Cubic Rb2NaCdF6 from first principles

This crystal was built from K2NaZnF6 (I4/m) by replacing K by Rb, then replacing Zn by Cd.

The geometry is from r2SCAN (500 eV cutoff) under symmetry constraints. Values from the hybrid HSE06 and PBEsol follow a separate relaxation.

Computing times, on virtual CPUs of a shared Intel Xeon server
Method | k-points | One run
r2SCAN | 7×7×7 | 61 s on 1 CPU
PBEsol | 7×7×7 | 35 s on 1 CPU
r2SCAN+SOC | 7×7×7 | 2.6 min on 1 CPU
HSE06 | 7×7×7 | 81 s on 8 CPUs
One run is the wall time to compute the 10-atom cell from scratch, at fixed geometry with those k-points, plus any analysis of its bands, orbitals and charges, which differs between methods.

HSE06 tends to make a metal's bands too wide and its moments too large, so a GGA is often nearer to measurement. The density of states is a broadened average over interpolated bands, and can be 20% or more from the value at the Fermi level itself. A review of the runs doubts the density of states, as the average over energy may be far from the value at the Fermi level itself, and can even change the other way.

Property | r2SCAN | HSE06 | PBEsol
Formation energy (eV/atom) | −2.546 | −2.309 | −2.320
Volume per atom (Å³) | 16.46 | 17.03 | 16.56
Bulk modulus (GPa) | n/a | n/a | 38
Density of states at E_F (states/eV per atom) | 0.84 | 0.80 | 0.83
Shear modulus (GPa) | n/a | n/a | 18
Debye temperature from elasticity (K) | n/a | n/a | 267

It has no band gap in r2SCAN, and the states at the Fermi level are mainly F p. It has none in HSE06 either.

At 0 K, r2SCAN finds no imaginary vibration at the zone centre, though PBEsol finds a vibration that is very soft or unstable.

The crystal is cubic (Fm-3m). Its primitive cell in JSON:
{"lattice_angstrom": [[-3.0755, 3.0755, 4.3494], [3.0755, -3.0755, 4.3494], [3.0755, 3.0755, -4.3494]], "species": ["F", "F", "F", "F", "F", "F", "Na", "Rb", "Rb", "Cd"], "fractional": [[0.2558, 0.2558, 0.0], [0.7442, 0.7442, 0.0], [0.2558, 0.2558, 0.5117], [0.7442, 0.7442, 0.4883], [0.2558, 0.7442, 0.0], [0.7442, 0.2558, 0.0], [0.0, 0.0, 0.0], [0.75, 0.25, 0.5], [0.25, 0.75, 0.5], [0.5, 0.5, 0.0]]}